Relaxed structures: Hf6Co4Si3Ge3

In Hf6Co4Si3Ge3, every Hf atom was replaced by Ti or Zr. Each began in the structure of Hf6Co4Si3Ge3, and the atoms and the lattice relaxed within its symmetry.

Ti6Co4Si3Ge3 (Amm2), relaxed in PBEsol:
{"group": "Amm2", "cell": {"a": 12.259, "b": 3.696, "c": 9.663}, "sites": [["Co", "4c", 0.1667, 0, 0.2784], ["Co", "4c", 0.3368, 0, 0.7307], ["Ge", "2a", 0, 0, 0.1501], ["Ge", "4c", 0.2967, 0, 0.1045], ["Si", "2b", 0.5, 0, 0.8494], ["Si", "4c", 0.203, 0, 0.8888], ["Ti", "2a", 0, 0, 0.8564], ["Ti", "2b", 0.5, 0, 0.1485], ["Ti", "4c", 0.1372, 0, 0.5712], ["Ti", "4c", 0.3656, 0, 0.4242]]}

Zr6Co4Si3Ge3 (Amm2), relaxed in PBEsol:
{"group": "Amm2", "cell": {"a": 12.918, "b": 3.841, "c": 10.032}, "sites": [["Co", "4c", 0.1696, 0, 0.2821], ["Co", "4c", 0.3338, 0, 0.7272], ["Ge", "2a", 0, 0, 0.1619], ["Ge", "4c", 0.2933, 0, 0.1086], ["Si", "2b", 0.5, 0, 0.8364], ["Si", "4c", 0.2062, 0, 0.8854], ["Zr", "2a", 0, 0, 0.8634], ["Zr", "2b", 0.5, 0, 0.1391], ["Zr", "4c", 0.1361, 0, 0.5744], ["Zr", "4c", 0.3664, 0, 0.422]]}

Ti6Co4Si3Ge3 (Amm2), held on the lattice of Hf6Co4Si3Ge3, relaxed in r2SCAN:
{"group": "Amm2", "cell": {"a": 12.839, "b": 3.833, "c": 9.991}, "sites": [["Co", "4c", 0.1696, 0, 0.2795], ["Co", "4c", 0.3342, 0, 0.7326], ["Ge", "2a", 0, 0, 0.1553], ["Ge", "4c", 0.2973, 0, 0.1058], ["Si", "2b", 0.5, 0, 0.8421], ["Si", "4c", 0.2026, 0, 0.8881], ["Ti", "2a", 0, 0, 0.8589], ["Ti", "2b", 0.5, 0, 0.1468], ["Ti", "4c", 0.1387, 0, 0.5741], ["Ti", "4c", 0.3646, 0, 0.4184]]}

Ti6Co4Si3Ge3 (Amm2), held on the lattice of Hf6Co4Si3Ge3, relaxed in PBEsol:
{"group": "Amm2", "cell": {"a": 12.788, "b": 3.82, "c": 9.927}, "sites": [["Co", "4c", 0.1679, 0, 0.2788], ["Co", "4c", 0.3357, 0, 0.732], ["Ge", "2a", 0, 0, 0.1529], ["Ge", "4c", 0.2973, 0, 0.106], ["Si", "2b", 0.5, 0, 0.8455], ["Si", "4c", 0.2025, 0, 0.8876], ["Ti", "2a", 0, 0, 0.8563], ["Ti", "2b", 0.5, 0, 0.1492], ["Ti", "4c", 0.1391, 0, 0.574], ["Ti", "4c", 0.364, 0, 0.4195]]}
